Relaxed structures: C12H16Cl2CuN4O8

In C12H16Cl2CuN4O8, every Cu atom was replaced by Ag or Au. Each began in the structure of C12H16Cl2CuN4O8, and the atoms and the lattice relaxed within its symmetry.

C12H16Cl2CuN4O8 (P-1), spin-polarized, relaxed in r2SCAN+D3(BJ) (our DFT code):
{"group": "P-1", "cell": {"a": 7.574, "b": 7.779, "c": 7.806, "alpha": 106.08, "beta": 95.26, "gamma": 109.54}, "sites": [["C", "2i", 0.0573, 0.4006, 0.7256], ["C", "2i", 0.0961, 0.5565, 0.3334], ["C", "2i", 0.1008, 0.3771, 0.2463], ["C", "2i", 0.1888, 0.7138, 0.9484], ["C", "2i", 0.2032, 0.5383, 0.8681], ["C", "2i", 0.2582, 0.315, 0.3001], ["Cl", "2i", 0.3496, 0.0944, 0.7218], ["Cu", "1a", 0, 0, 0], ["H", "2i", 0.0639, 0.2617, 0.6592], ["H", "2i", 0.1114, 0.0554, 0.3307], ["H", "2i", 0.2107, 0.66, 0.4455], ["H", "2i", 0.2997, 0.0607, 0.2427], ["H", "2i", 0.3003, 0.826, 0.0575], ["H", "2i", 0.3141, 0.3777, 0.4468], ["H", "2i", 0.326, 0.5109, 0.9169], ["H", "2i", 0.376, 0.3661, 0.2329], ["N", "2i", 0.039, 0.7543, 0.8939], ["N", "2i", 0.186, 0.1023, 0.2396], ["O", "2i", 0.1673, 0.9961, 0.5931], ["O", "2i", 0.315, 0.1615, 0.9042], ["O", "2i", 0.4439, 0.9592, 0.7146], ["O", "2i", 0.4662, 0.2579, 0.6766]]}

C12H16Cl2CuN4O8 (P-1), spin-polarized, relaxed in rVV10 (our DFT code):
{"group": "P-1", "cell": {"a": 7.676, "b": 7.778, "c": 7.82, "alpha": 105.4, "beta": 96.27, "gamma": 109.76}, "sites": [["C", "2i", 0.0538, 0.3987, 0.7216], ["C", "2i", 0.0999, 0.5587, 0.338], ["C", "2i", 0.1046, 0.3795, 0.25], ["C", "2i", 0.1868, 0.7121, 0.9471], ["C", "2i", 0.2004, 0.5366, 0.8657], ["C", "2i", 0.2631, 0.3187, 0.304], ["Cl", "2i", 0.3519, 0.0959, 0.7243], ["Cu", "1a", 0, 0, 0], ["H", "2i", 0.06, 0.2598, 0.6544], ["H", "2i", 0.1231, 0.054, 0.335], ["H", "2i", 0.215, 0.6626, 0.4514], ["H", "2i", 0.299, 0.8248, 0.0572], ["H", "2i", 0.3075, 0.0643, 0.2419], ["H", "2i", 0.3204, 0.38, 0.4516], ["H", "2i", 0.3235, 0.5094, 0.9148], ["H", "2i", 0.3793, 0.3728, 0.2374], ["N", "2i", 0.0365, 0.7523, 0.892], ["N", "2i", 0.1928, 0.1042, 0.2424], ["O", "2i", 0.1643, 0.9997, 0.596], ["O", "2i", 0.3254, 0.173, 0.9101], ["O", "2i", 0.4381, 0.9517, 0.7203], ["O", "2i", 0.4738, 0.2557, 0.6718]]}

C12H16Cl2CuN4O8 (P-1), spin-polarized, relaxed in SCAN+rVV10 (VASP):
{"group": "P-1", "cell": {"a": 7.528, "b": 7.714, "c": 7.728, "alpha": 105.8, "beta": 95.05, "gamma": 109.99}, "sites": [["C", "2i", 0.0574, 0.398, 0.724], ["C", "2i", 0.097, 0.5594, 0.3356], ["C", "2i", 0.1019, 0.3792, 0.2477], ["C", "2i", 0.1897, 0.7132, 0.9484], ["C", "2i", 0.2041, 0.5369, 0.8676], ["C", "2i", 0.2602, 0.3175, 0.3015], ["Cl", "2i", 0.3501, 0.0945, 0.7209], ["Cu", "1a", 0, 0, 0], ["H", "2i", 0.0641, 0.2583, 0.6569], ["H", "2i", 0.1115, 0.0542, 0.3327], ["H", "2i", 0.2123, 0.6638, 0.4488], ["H", "2i", 0.3018, 0.0612, 0.2432], ["H", "2i", 0.302, 0.8269, 0.0582], ["H", "2i", 0.3163, 0.3802, 0.4496], ["H", "2i", 0.3279, 0.5096, 0.9168], ["H", "2i", 0.3793, 0.37, 0.2335], ["N", "2i", 0.0388, 0.7534, 0.8935], ["N", "2i", 0.1872, 0.1028, 0.2406], ["O", "2i", 0.1666, 0.9951, 0.5934], ["O", "2i", 0.3167, 0.1622, 0.9046], ["O", "2i", 0.4441, 0.959, 0.7135], ["O", "2i", 0.4669, 0.2586, 0.6737]]}

C12H16Cl2CuN4O8 (P-1), spin-polarized, relaxed in HSE06+D3(BJ) (our DFT code):
{"group": "P-1", "cell": {"a": 7.598, "b": 7.842, "c": 7.884, "alpha": 106.34, "beta": 95.55, "gamma": 109.36}, "sites": [["C", "2i", 0.0536, 0.4032, 0.7251], ["C", "2i", 0.0986, 0.5533, 0.3328], ["C", "2i", 0.1018, 0.375, 0.2456], ["C", "2i", 0.1858, 0.7131, 0.9472], ["C", "2i", 0.1994, 0.539, 0.8668], ["C", "2i", 0.2586, 0.3131, 0.2987], ["Cl", "2i", 0.3486, 0.0963, 0.7226], ["Cu", "1a", 0, 0, 0], ["H", "2i", 0.059, 0.2648, 0.6584], ["H", "2i", 0.1168, 0.0561, 0.3285], ["H", "2i", 0.2135, 0.6559, 0.4441], ["H", "2i", 0.2975, 0.8237, 0.0562], ["H", "2i", 0.3021, 0.0626, 0.2391], ["H", "2i", 0.3144, 0.3752, 0.4443], ["H", "2i", 0.3214, 0.5109, 0.9149], ["H", "2i", 0.3755, 0.365, 0.2331], ["N", "2i", 0.0376, 0.7543, 0.8933], ["N", "2i", 0.1882, 0.1032, 0.2376], ["O", "2i", 0.1691, 0.9992, 0.5941], ["O", "2i", 0.3131, 0.1654, 0.9008], ["O", "2i", 0.4414, 0.9631, 0.7194], ["O", "2i", 0.4658, 0.2555, 0.678]]}

C12H16Cl2CuN4O8 (P-1), spin-polarized, relaxed in LDA (SIESTA) (doubtful):
{"group": "P-1", "cell": {"a": 7.368, "b": 7.513, "c": 7.636, "alpha": 105.78, "beta": 110.68, "gamma": 93.84}, "sites": [["C", "2i", 0.0607, 0.725, 0.3905], ["C", "2i", 0.0991, 0.3376, 0.5683], ["C", "2i", 0.1037, 0.2498, 0.3824], ["C", "2i", 0.1997, 0.9472, 0.72], ["C", "2i", 0.214, 0.8687, 0.5374], ["C", "2i", 0.2653, 0.3026, 0.3196], ["Cl", "2i", 0.3536, 0.7151, 0.0998], ["Cu", "1a", 0, 0, 0], ["H", "2i", 0.067, 0.6584, 0.2431], ["H", "2i", 0.1041, 0.3378, 0.0531], ["H", "2i", 0.2219, 0.4541, 0.6811], ["H", "2i", 0.3077, 0.246, 0.0582], ["H", "2i", 0.3206, 0.0579, 0.843], ["H", "2i", 0.3255, 0.4587, 0.3854], ["H", "2i", 0.3451, 0.9209, 0.5113], ["H", "2i", 0.3912, 0.2283, 0.3759], ["N", "2i", 0.0428, 0.8912, 0.7569], ["N", "2i", 0.189, 0.2413, 0.1035], ["O", "2i", 0.1587, 0.5895, 0.9927], ["O", "2i", 0.3255, 0.9108, 0.1663], ["O", "2i", 0.4549, 0.6971, 0.9623], ["O", "2i", 0.4671, 0.6614, 0.2712]]}

C12H16Cl2AgN4O8 (P-1), relaxed in rVV10 (our DFT code):
{"group": "P-1", "cell": {"a": 7.764, "b": 7.786, "c": 7.867, "alpha": 109.57, "beta": 98.11, "gamma": 103.13}, "sites": [["Ag", "1a", 0, 0, 0], ["C", "2i", 0.0666, 0.3042, 0.8149], ["C", "2i", 0.1458, 0.4775, 0.8027], ["C", "2i", 0.2579, 0.3957, 0.1088], ["C", "2i", 0.2851, 0.6139, 0.9511], ["C", "2i", 0.3096, 0.3401, 0.2709], ["C", "2i", 0.3433, 0.5723, 0.105], ["Cl", "2i", 0.2709, 0.9041, 0.6423], ["H", "2i", 0.0407, 0.8085, 0.297], ["H", "2i", 0.0982, 0.5044, 0.6798], ["H", "2i", 0.2326, 0.3916, 0.3744], ["H", "2i", 0.264, 0.0939, 0.3272], ["H", "2i", 0.3497, 0.7513, 0.9464], ["H", "2i", 0.363, 0.0813, 0.1521], ["H", "2i", 0.4537, 0.6753, 0.2209], ["H", "2i", 0.455, 0.4097, 0.3381], ["N", "2i", 0.1205, 0.2668, 0.9656], ["N", "2i", 0.2658, 0.1303, 0.2132], ["O", "2i", 0.0834, 0.8222, 0.6536], ["O", "2i", 0.273, 0.0498, 0.5607], ["O", "2i", 0.3357, 0.7511, 0.5281], ["O", "2i", 0.3917, 0.9965, 0.832]]}

C12H16Cl2AgN4O8 (P-1), relaxed in SCAN+rVV10 (VASP):
{"group": "P-1", "cell": {"a": 7.63, "b": 7.714, "c": 7.746, "alpha": 109.99, "beta": 97.0, "gamma": 103.49}, "sites": [["Ag", "1a", 0, 0, 0], ["C", "2i", 0.0653, 0.2989, 0.8097], ["C", "2i", 0.1435, 0.4732, 0.7967], ["C", "2i", 0.2552, 0.3947, 0.1051], ["C", "2i", 0.2818, 0.6124, 0.9459], ["C", "2i", 0.3067, 0.3399, 0.2676], ["C", "2i", 0.3399, 0.5727, 0.1012], ["Cl", "2i", 0.2754, 0.9042, 0.6434], ["H", "2i", 0.0414, 0.8163, 0.3025], ["H", "2i", 0.0961, 0.4987, 0.6725], ["H", "2i", 0.227, 0.3897, 0.3726], ["H", "2i", 0.2655, 0.0922, 0.3218], ["H", "2i", 0.3459, 0.7508, 0.9406], ["H", "2i", 0.3614, 0.0814, 0.141], ["H", "2i", 0.4498, 0.6777, 0.218], ["H", "2i", 0.453, 0.4119, 0.3349], ["N", "2i", 0.1191, 0.2632, 0.9616], ["N", "2i", 0.2645, 0.1295, 0.2076], ["O", "2i", 0.0859, 0.8334, 0.654], ["O", "2i", 0.2887, 0.0403, 0.5527], ["O", "2i", 0.3366, 0.7446, 0.5397], ["O", "2i", 0.3905, 0.0016, 0.8321]]}

C12H16Cl2AgN4O8 (P-1), relaxed in HSE06+D3(BJ) (our DFT code):
{"group": "P-1", "cell": {"a": 7.794, "b": 7.815, "c": 7.864, "alpha": 98.47, "beta": 108.99, "gamma": 103.56}, "sites": [["Ag", "1a", 0, 0, 0], ["C", "2i", 0.3026, 0.0694, 0.8181], ["C", "2i", 0.332, 0.3043, 0.2695], ["C", "2i", 0.3901, 0.2552, 0.1099], ["C", "2i", 0.3905, 0.7141, 0.0438], ["C", "2i", 0.4335, 0.6591, 0.8912], ["C", "2i", 0.4753, 0.1489, 0.8075], ["Cl", "2i", 0.1004, 0.7278, 0.3573], ["H", "2i", 0.0784, 0.355, 0.1499], ["H", "2i", 0.0869, 0.2579, 0.322], ["H", "2i", 0.192, 0.9633, 0.7056], ["H", "2i", 0.2535, 0.6487, 0.0471], ["H", "2i", 0.332, 0.5508, 0.7745], ["H", "2i", 0.3816, 0.2278, 0.3709], ["H", "2i", 0.4006, 0.4481, 0.3379], ["H", "2i", 0.4968, 0.8965, 0.3146], ["N", "2i", 0.1253, 0.2596, 0.2103], ["N", "2i", 0.2637, 0.1208, 0.9667], ["O", "2i", 0.0093, 0.6091, 0.1735], ["O", "2i", 0.0366, 0.2809, 0.5559], ["O", "2i", 0.171, 0.9109, 0.3443], ["O", "2i", 0.256, 0.6723, 0.4635]]}

C12H16Cl2AgN4O8 (P-1), relaxed in LDA (SIESTA):
{"group": "P-1", "cell": {"a": 7.383, "b": 7.572, "c": 7.683, "alpha": 109.94, "beta": 97.56, "gamma": 102.65}, "sites": [["Ag", "1a", 0, 0, 0], ["C", "2i", 0.0646, 0.2983, 0.8067], ["C", "2i", 0.1425, 0.4788, 0.7942], ["C", "2i", 0.2616, 0.397, 0.1094], ["C", "2i", 0.2857, 0.6223, 0.9477], ["C", "2i", 0.3132, 0.3391, 0.274], ["C", "2i", 0.3483, 0.5807, 0.1064], ["Cl", "2i", 0.2719, 0.9038, 0.6416], ["H", "2i", 0.0467, 0.8238, 0.312], ["H", "2i", 0.0903, 0.5064, 0.6649], ["H", "2i", 0.2306, 0.3984, 0.3834], ["H", "2i", 0.2579, 0.0888, 0.3347], ["H", "2i", 0.3509, 0.7681, 0.9424], ["H", "2i", 0.3722, 0.0728, 0.1566], ["H", "2i", 0.4652, 0.6909, 0.2287], ["H", "2i", 0.4694, 0.4099, 0.3445], ["N", "2i", 0.1218, 0.2619, 0.9617], ["N", "2i", 0.2646, 0.126, 0.2152], ["O", "2i", 0.0741, 0.8263, 0.6507], ["O", "2i", 0.2822, 0.0536, 0.5585], ["O", "2i", 0.3392, 0.7436, 0.5276], ["O", "2i", 0.3939, 0.9981, 0.8365]]}

C12H16Cl2AuN4O8 (P-1), relaxed in rVV10 (our DFT code):
{"group": "P-1", "cell": {"a": 7.596, "b": 7.728, "c": 8.108, "alpha": 108.03, "beta": 99.9, "gamma": 103.45}, "sites": [["Au", "1a", 0, 0, 0], ["C", "2i", 0.0735, 0.3051, 0.8232], ["C", "2i", 0.1507, 0.482, 0.8134], ["C", "2i", 0.2657, 0.3995, 0.1152], ["C", "2i", 0.2899, 0.6217, 0.9615], ["C", "2i", 0.3179, 0.3458, 0.2768], ["C", "2i", 0.3497, 0.5795, 0.1129], ["Cl", "2i", 0.2611, 0.8987, 0.6297], ["H", "2i", 0.0331, 0.81, 0.2884], ["H", "2i", 0.1017, 0.5088, 0.6921], ["H", "2i", 0.242, 0.4023, 0.3742], ["H", "2i", 0.2512, 0.102, 0.3389], ["H", "2i", 0.3528, 0.7617, 0.9578], ["H", "2i", 0.3716, 0.0853, 0.1856], ["H", "2i", 0.4604, 0.6846, 0.2287], ["H", "2i", 0.4689, 0.4131, 0.3421], ["N", "2i", 0.1288, 0.2671, 0.972], ["N", "2i", 0.2671, 0.1361, 0.2283], ["O", "2i", 0.0722, 0.7956, 0.6312], ["O", "2i", 0.2505, 0.0571, 0.5665], ["O", "2i", 0.337, 0.7659, 0.5108], ["O", "2i", 0.3869, 0.9803, 0.8153]]}

C12H16Cl2AuN4O8 (P-1), relaxed in SCAN+rVV10 (VASP):
{"group": "P-1", "cell": {"a": 7.485, "b": 7.607, "c": 8.011, "alpha": 108.74, "beta": 99.21, "gamma": 103.21}, "sites": [["Au", "1a", 0, 0, 0], ["C", "2i", 0.0727, 0.2965, 0.8143], ["C", "2i", 0.1483, 0.4746, 0.8035], ["C", "2i", 0.2604, 0.3984, 0.1095], ["C", "2i", 0.2841, 0.6189, 0.9532], ["C", "2i", 0.3123, 0.3452, 0.2712], ["C", "2i", 0.3423, 0.5801, 0.1073], ["Cl", "2i", 0.2667, 0.9009, 0.6329], ["H", "2i", 0.031, 0.8228, 0.2983], ["H", "2i", 0.1014, 0.4985, 0.6797], ["H", "2i", 0.2311, 0.3976, 0.3682], ["H", "2i", 0.2568, 0.0967, 0.3288], ["H", "2i", 0.346, 0.76, 0.9488], ["H", "2i", 0.3709, 0.0845, 0.1684], ["H", "2i", 0.4506, 0.6884, 0.2248], ["H", "2i", 0.4628, 0.4171, 0.3392], ["N", "2i", 0.1268, 0.2617, 0.9652], ["N", "2i", 0.2668, 0.1336, 0.2183], ["O", "2i", 0.0712, 0.8262, 0.631], ["O", "2i", 0.2857, 0.0483, 0.5546], ["O", "2i", 0.3303, 0.7445, 0.5311], ["O", "2i", 0.3821, 0.9882, 0.8195]]}

C12H16Cl2AuN4O8 (P-1), relaxed in HSE06+D3(BJ) (our DFT code):
{"group": "P-1", "cell": {"a": 7.595, "b": 7.675, "c": 8.272, "alpha": 106.82, "beta": 101.83, "gamma": 103.07}, "sites": [["Au", "1a", 0, 0, 0], ["C", "2i", 0.083, 0.3014, 0.8231], ["C", "2i", 0.1598, 0.4783, 0.8151], ["C", "2i", 0.2608, 0.3955, 0.1148], ["C", "2i", 0.2918, 0.6181, 0.9647], ["C", "2i", 0.3058, 0.3404, 0.2744], ["C", "2i", 0.3442, 0.576, 0.1158], ["Cl", "2i", 0.2648, 0.8922, 0.6283], ["H", "2i", 0.0185, 0.8135, 0.29], ["H", "2i", 0.1163, 0.5049, 0.694], ["H", "2i", 0.2257, 0.3953, 0.3616], ["H", "2i", 0.2357, 0.0979, 0.3339], ["H", "2i", 0.355, 0.7583, 0.9627], ["H", "2i", 0.3622, 0.085, 0.1953], ["H", "2i", 0.4488, 0.6814, 0.2336], ["H", "2i", 0.4552, 0.4072, 0.3462], ["N", "2i", 0.1318, 0.2634, 0.9704], ["N", "2i", 0.2551, 0.1332, 0.228], ["O", "2i", 0.0776, 0.8109, 0.6342], ["O", "2i", 0.2676, 0.0438, 0.5587], ["O", "2i", 0.3231, 0.7469, 0.5195], ["O", "2i", 0.3933, 0.9698, 0.8048]]}

C12H16Cl2AuN4O8 (P-1), relaxed in LDA (SIESTA):
{"group": "P-1", "cell": {"a": 7.217, "b": 7.523, "c": 7.926, "alpha": 108.66, "beta": 99.13, "gamma": 102.7}, "sites": [["Au", "1a", 0, 0, 0], ["C", "2i", 0.0777, 0.2953, 0.8069], ["C", "2i", 0.1505, 0.4798, 0.7975], ["C", "2i", 0.2654, 0.4011, 0.1109], ["C", "2i", 0.2857, 0.6294, 0.9533], ["C", "2i", 0.3152, 0.3448, 0.2746], ["C", "2i", 0.3464, 0.5893, 0.1113], ["Cl", "2i", 0.2663, 0.8988, 0.6307], ["H", "2i", 0.0268, 0.8312, 0.3132], ["H", "2i", 0.1008, 0.5051, 0.668], ["H", "2i", 0.2279, 0.4037, 0.3744], ["H", "2i", 0.2493, 0.0945, 0.3372], ["H", "2i", 0.3459, 0.7782, 0.9493], ["H", "2i", 0.3807, 0.0802, 0.1781], ["H", "2i", 0.4578, 0.7037, 0.2359], ["H", "2i", 0.4754, 0.4167, 0.3472], ["N", "2i", 0.1328, 0.2602, 0.9612], ["N", "2i", 0.2655, 0.132, 0.2223], ["O", "2i", 0.0614, 0.8219, 0.6312], ["O", "2i", 0.2842, 0.0541, 0.5535], ["O", "2i", 0.3342, 0.7396, 0.5226], ["O", "2i", 0.3894, 0.9866, 0.8223]]}
